Relaxed structures: MgZnO2

In MgZnO2, every Zn atom was replaced by Ca, Cd or Hg. Each began in the structure of MgZnO2, and the atoms and the lattice relaxed within its symmetry.

MgHgO2 (Pmmn), relaxed in PBEsol (Quantum ESPRESSO) (doubtful: two programs disagree under PBEsol):
{"group": "Pmmn", "origin": 2, "cell": {"a": 3.216, "b": 4.149, "c": 7.382}, "sites": [["Hg", "2a", 0.25, 0.25, 0.1485], ["Mg", "2a", 0.25, 0.25, 0.5978], ["O", "2b", 0.25, 0.75, 0.1987], ["O", "2b", 0.25, 0.75, 0.5876]]}
